Relaxed structures: Ca2MgGa3Al4

One point defect at a time was put into Ca2MgGa3Al4: Ca vacancy; Mg-on-Ca antisite. The perfect cell has 30 atoms. Its lattice was held, and the atoms relaxed.

Ca2MgGa3Al4 (P-4m2), relaxed in r2SCAN:
{"group": "P-4m2", "cell": {"a": 4.282, "c": 11.246}, "sites": [["Al", "1c", 0.5, 0.5, 0.5], ["Al", "1d", 0, 0, 0.5], ["Al", "2g", 0, 0.5, 0.1447], ["Ca", "2g", 0, 0.5, 0.7414], ["Ga", "1b", 0.5, 0.5, 0], ["Ga", "2g", 0, 0.5, 0.3662], ["Mg", "1a", 0, 0, 0]]}

Ca2MgGa3Al4 (P-4m2), relaxed in PBEsol:
{"group": "P-4m2", "cell": {"a": 4.252, "c": 11.242}, "sites": [["Al", "1c", 0.5, 0.5, 0.5], ["Al", "1d", 0, 0, 0.5], ["Al", "2g", 0, 0.5, 0.145], ["Ca", "2g", 0, 0.5, 0.741], ["Ga", "1b", 0.5, 0.5, 0], ["Ga", "2g", 0, 0.5, 0.3656], ["Mg", "1a", 0, 0, 0]]}

A neutral Ca vacancy in Ca2MgGa3Al4 (P-4m2), 30-atom cell, relaxed in r2SCAN:
29
Lattice="4.2819 4.2819 0 -4.2819 8.5639 0 0 0 11.2459" pbc="T T T"
Mg 0.022 4.269 0
Mg 4.26 4.295 0
Ga -2.141 6.423 0.032
Mg 0 8.564 0.032
Al -2.089 4.224 1.637
Al -2.192 8.622 1.637
Al 2.141 4.282 1.656
Ca 0 6.418 2.899
Ca 0 10.709 2.899
Ga -2.138 4.282 4.115
Ga 2.141 4.282 4.118
Ga -2.144 8.563 4.115
Al 0.001 0.025 5.595
Al 2.115 2.14 5.592
Al -0.001 4.257 5.595
Al -2.141 6.423 5.626
Al 2.167 6.424 5.592
Al 0 8.564 5.625
Ga 0 2.141 7.144
Ga 0.017 6.404 7.132
Ga -0.017 10.724 7.132
Ca -2.138 4.277 8.341
Ca 2.141 4.282 8.345
Ca -2.144 8.569 8.341
Al 0 2.141 9.617
Al -0.004 6.427 9.624
Al 0.004 10.701 9.624
Ga 2.146 2.155 11.232
Ga 2.136 6.409 11.232

A neutral Ca vacancy in Ca2MgGa3Al4 (P-4m2), 30-atom cell, relaxed in PBEsol:
29
Lattice="4.2519 4.2519 0 -4.2519 8.5039 0 0 0 11.2423" pbc="T T T"
Ga -2.126 6.378 0.038
Mg 0 8.504 0.044
Al -2.064 4.188 1.643
Al -2.188 8.568 1.643
Al 2.126 4.252 1.656
Ca -0.005 6.379 2.912
Ca 0.005 10.628 2.912
Ga -2.121 4.25 4.11
Ga 2.126 4.252 4.11
Ga -2.131 8.505 4.11
Al -0.001 0.019 5.6
Al 2.105 2.126 5.596
Al 0.001 4.233 5.6
Al -2.126 6.378 5.627
Al 2.147 6.378 5.596
Al 0 8.504 5.626
Ga 0 2.126 7.145
Ga 0.017 6.36 7.137
Ga -0.017 10.648 7.137
Ca -2.122 4.248 8.327
Ca 2.126 4.252 8.338
Ca -2.13 8.508 8.327
Al 0 2.126 9.606
Al -0.009 6.394 9.613
Al 0.009 10.613 9.613
Ga 2.132 2.141 11.219
Mg 0.023 4.249 11.229
Mg 4.229 4.255 11.229
Ga 2.12 6.363 11.219

A neutral Mg-on-Ca antisite in Ca2MgGa3Al4 (P-4m2), 30-atom cell, relaxed in r2SCAN:
30
Lattice="4.2819 4.2819 0 -4.2819 8.5639 0 0 0 11.2459" pbc="T T T"
Mg 0.014 4.285 0.001
Mg 4.268 4.279 0.001
Mg 0 8.564 0.035
Ga -2.141 6.423 0.053
Al -2.103 4.207 1.645
Al -2.179 8.638 1.645
Al 2.141 4.282 1.657
Mg 0 2.141 2.768
Ca -0.028 6.426 2.919
Ca 0.028 10.702 2.919
Ga -2.125 4.252 4.121
Ga 2.141 4.282 4.126
Ga -2.157 8.593 4.121
Al 0.005 0.021 5.618
Al 2.123 2.141 5.623
Al -0.005 4.261 5.618
Al -2.141 6.423 5.612
Al 2.159 6.423 5.623
Al 0 8.564 5.622
Ga 0 2.141 7.148
Ga -0.003 6.414 7.124
Ga 0.003 10.714 7.124
Ca 2.141 4.282 8.347
Ca -2.141 8.577 8.327
Ca 2.141 8.551 8.327
Al 0 2.141 9.63
Al -0.029 6.435 9.621
Al 0.029 10.693 9.621
Ga 2.119 6.409 11.225
Ga -2.119 10.719 11.225

A neutral Mg-on-Ca antisite in Ca2MgGa3Al4 (P-4m2), 30-atom cell, relaxed in PBEsol:
30
Lattice="4.2519 4.2519 0 -4.2519 8.5039 0 0 0 11.2423" pbc="T T T"
Mg 0 8.504 0.032
Ga -2.126 6.378 0.059
Al 2.163 8.424 1.645
Al -2.163 8.584 1.645
Al 2.126 4.252 1.655
Mg 0 2.126 2.839
Ca -0.03 6.38 2.921
Ca 0.03 10.628 2.921
Ga 2.126 4.252 4.115
Ga -2.137 8.531 4.111
Ga 2.137 8.476 4.111
Al 0.005 0.018 5.616
Al 2.114 2.126 5.624
Al -0.005 4.234 5.616
Al -2.126 6.378 5.608
Al 2.138 6.378 5.624
Al 0 8.504 5.622
Ga 0 2.126 7.149
Ga -0.006 6.367 7.129
Ga 0.006 10.64 7.129
Ca 2.126 4.252 8.342
Ca -2.125 8.52 8.315
Ca 2.125 8.488 8.315
Al 0 2.126 9.618
Al -0.036 6.39 9.609
Al 0.036 10.618 9.609
Mg 4.241 4.25 11.239
Mg 0.011 4.254 11.239
Ga 2.101 6.363 11.209
Ga -2.101 10.644 11.209
